Relaxed structures: TiTa2NbCo8

One point defect at a time was put into TiTa2NbCo8: Co vacancy (site 3 of 4); Nb-on-Ta antisite (next to 12 Co, 1 Nb and 3 Ti); Ta vacancy (next to 12 Co, 3 Nb and 1 Ti). The perfect cell has 36 atoms. Its lattice was held, and the atoms relaxed.

A neutral Co vacancy (site 3 of 4) in TiTa2NbCo8 (P3m1), 36-atom cell, spin-polarized, relaxed in PBEsol:
35
Lattice="0 0 7.6218 0 8.128 0 -7.0391 -4.064 0" pbc="T T T"
Co -7.009 -4.044 0.008
Co -4.695 -0.036 0.008
Co -2.433 4.114 0.041
Ta -2.307 -1.311 0.509
Ta -4.711 2.654 0.509
Ta -0.002 2.71 0.498
Co -4.591 -1.463 1.92
Co -5.913 0.595 1.923
Co -3.496 0.684 1.914
Co -1.125 0.759 1.923
Co -7.033 2.686 1.914
Co -2.398 2.744 1.899
Co -5.721 4.707 1.92
Co -1.229 4.769 1.899
Ti -7.032 -1.359 3.35
Ti -2.329 -1.337 3.349
Ti -4.7 2.685 3.349
Co -4.681 -0.026 3.806
Co -7.011 4.067 3.806
Co -2.411 4.101 3.751
Ta -4.703 -2.703 4.309
Ta -2.343 1.348 4.285
Ta -7.031 1.355 4.285
Co -5.899 -0.676 5.705
Co -3.512 -0.681 5.718
Co -1.187 -0.681 5.711
Co -4.697 1.368 5.711
Co -0.018 1.383 5.705
Co -5.859 3.382 5.718
Co -3.546 3.382 5.693
Co -1.205 3.405 5.708
Co -2.355 5.444 5.693
Nb -2.343 1.359 7.097
Nb -4.686 5.415 7.116
Nb -0.002 5.413 7.097

A neutral Nb-on-Ta antisite (next to 12 Co, 1 Nb and 3 Ti) in TiTa2NbCo8 (P3m1), 36-atom cell, spin-polarized, relaxed in PBEsol:
{"group": "P31m", "cell": {"a": 8.128, "c": 7.622}, "sites": [["Co", "3c", 0, 0.4974, 0.2519], ["Co", "3c", 0, 0.6659, 0.0006], ["Co", "3c", 0, 0.6661, 0.5001], ["Co", "3c", 0, 0.8349, 0.7501], ["Co", "6d", 0.1648, 0.3343, 0.2504], ["Co", "6d", 0.1684, 0.6666, 0.7486], ["Nb", "1a", 0, 0, 0.0684], ["Nb", "1a", 0, 0, 0.4377], ["Nb", "2b", "1/3", "2/3", 0.0665], ["Ta", "2b", "1/3", "2/3", 0.4386], ["Ta", "3c", 0, 0.3331, 0.9308], ["Ti", "3c", 0, 0.3315, 0.5628]]}

A neutral Ta vacancy (next to 12 Co, 3 Nb and 1 Ti) in TiTa2NbCo8 (P3m1), 36-atom cell, spin-polarized, relaxed in PBEsol:
{"group": "P31m", "cell": {"a": 8.128, "c": 7.622}, "sites": [["Co", "3c", 0, 0.1642, 0.258], ["Co", "3c", 0, 0.3351, 0.4993], ["Co", "3c", 0, 0.341, 0.9996], ["Co", "3c", 0, 0.5027, 0.749], ["Co", "6d", 0.1682, 0.5046, 0.2492], ["Co", "6d", 0.1688, 0.8287, 0.747], ["Nb", "3c", 0, 0.7015, 0.0525], ["Ta", "2b", "1/3", "2/3", 0.9406], ["Ta", "3c", 0, 0.6665, 0.4311], ["Ti", "1a", 0, 0, 0.6059], ["Ti", "2b", "1/3", "2/3", 0.5683]]}
